Relaxed structures: SnGe3Si2N8

One point defect at a time was put into SnGe3Si2N8: N vacancy (site 8 of 8); Ge vacancy (site 3 of 3). The perfect cell has 28 atoms. Its lattice was held, and the atoms relaxed.

A neutral N vacancy (site 8 of 8) in SnGe3Si2N8 (Pm), 28-atom cell, spin-polarized, relaxed in r2SCAN:
27
Lattice="0 -6.1445 0 -4.0006 0 6.9077 -4.0862 -3.0722 -6.957" pbc="T T T"
N -5.24 -7.678 -4.74
N -5.24 -4.611 -4.74
Ge -4.359 -3.072 -4.165
Ge -4.311 -6.144 -4.112
N -4.09 -6.144 -2.264
N -4.122 -3.072 -2.338
N -6.823 -6.144 -2.217
N -6.84 -3.072 -2.171
N -1.62 -4.648 -2.021
N -1.62 -1.497 -2.021
Ge -2.437 -3.072 -1.606
Ge -2.475 -6.144 -1.269
Si -5.455 -6.144 -1.231
Si -5.44 -3.072 -1.232
N -5.449 -7.681 -0.332
N -5.449 -4.608 -0.332
N -2.543 -3.072 0.238
Si -2.559 -4.538 1.14
Si -2.559 -1.607 1.14
Ge -5.734 -7.679 1.488
Ge -5.734 -4.61 1.488
N -6.632 -6.144 1.987
N -6.625 -3.072 2.019
N -3.989 -4.631 2.104
N -3.989 -1.514 2.104
Sn -3.771 -4.615 4.116
Sn -3.771 -1.529 4.116

A neutral N vacancy (site 8 of 8) in SnGe3Si2N8 (Pm), 28-atom cell, spin-polarized, relaxed in PBEsol:
27
Lattice="0 -6.1469 0 -4.0025 0 6.9047 -4.1034 -3.0734 -6.9629" pbc="T T T"
N -5.271 -7.683 -4.753
N -5.271 -4.611 -4.753
Ge -4.386 -3.073 -4.175
Ge -4.342 -6.147 -4.125
N -4.104 -6.147 -2.279
N -4.136 -3.073 -2.348
N -6.838 -6.147 -2.202
N -6.863 -3.073 -2.144
N -1.627 -4.652 -2.05
N -1.627 -1.495 -2.05
Ge -2.442 -3.073 -1.627
Ge -2.485 -6.147 -1.298
Si -5.456 -6.147 -1.224
Si -5.441 -3.073 -1.224
N -5.437 -7.683 -0.324
N -5.437 -4.611 -0.324
N -2.551 -3.073 0.223
Si -2.571 -4.55 1.127
Si -2.571 -1.597 1.127
Ge -5.749 -7.682 1.498
Ge -5.749 -4.612 1.498
N -6.658 -6.147 1.977
N -6.648 -3.073 2.016
N -3.997 -4.632 2.107
N -3.997 -1.515 2.107
Sn -3.76 -4.616 4.117
Sn -3.76 -1.53 4.117

A neutral Ge vacancy (site 3 of 3) in SnGe3Si2N8 (Pm), 28-atom cell, spin-polarized, relaxed in r2SCAN:
27
Lattice="0 -6.1445 0 -4.0006 0 6.9077 -4.0862 -3.0722 -6.957" pbc="T T T"
N -5.174 -7.68 -4.78
N -5.174 -4.609 -4.78
Ge -4.275 -6.144 -4.261
Ge -4.329 -3.072 -4.183
N -4.258 -6.144 -2.443
N -1.789 -4.608 -2.254
N -4.201 -3.072 -2.344
N -1.789 -1.537 -2.254
N -6.834 -6.144 -2.057
N -6.965 -3.072 -1.974
Ge -2.526 -3.072 -1.564
Si -5.389 -6.144 -1.153
Si -5.467 -3.072 -1.191
N -5.358 -7.69 -0.29
N -5.358 -4.598 -0.29
N -2.503 -3.072 0.278
N -2.518 -6.144 0.361
Si -2.529 -4.622 1.17
Si -2.529 -1.522 1.17
Ge -5.657 -7.685 1.534
Ge -5.657 -4.604 1.534
N -6.585 -6.144 1.93
N -6.57 -3.072 2.066
N -3.943 -4.591 2.187
N -3.943 -1.553 2.187
Sn -3.811 -4.599 4.206
Sn -3.811 -1.545 4.206

A neutral Ge vacancy (site 3 of 3) in SnGe3Si2N8 (Pm), 28-atom cell, spin-polarized, relaxed in PBEsol:
27
Lattice="0 -6.1469 0 -4.0025 0 6.9047 -4.1034 -3.0734 -6.9629" pbc="T T T"
N -5.205 -7.676 -4.775
N -5.205 -4.617 -4.775
Ge -4.298 -6.147 -4.239
Ge -4.355 -3.073 -4.205
N -4.147 -6.147 -2.411
N -4.207 -3.073 -2.36
N -1.8 -4.629 -2.221
N -1.8 -1.518 -2.221
N -6.827 -6.147 -2.087
N -6.971 -3.073 -2.005
Ge -2.525 -3.073 -1.576
Si -5.369 -6.147 -1.177
Si -5.479 -3.073 -1.203
N -5.362 -7.694 -0.307
N -5.362 -4.6 -0.307
N -2.529 -3.073 0.278
N -2.563 -6.147 0.357
Si -2.537 -4.625 1.158
Si -2.537 -1.522 1.158
Ge -5.678 -7.685 1.525
Ge -5.678 -4.609 1.525
N -6.614 -6.147 1.906
N -6.605 -3.073 2.018
N -3.958 -4.59 2.19
N -3.958 -1.556 2.19
Sn -3.835 -4.599 4.222
Sn -3.835 -1.548 4.222
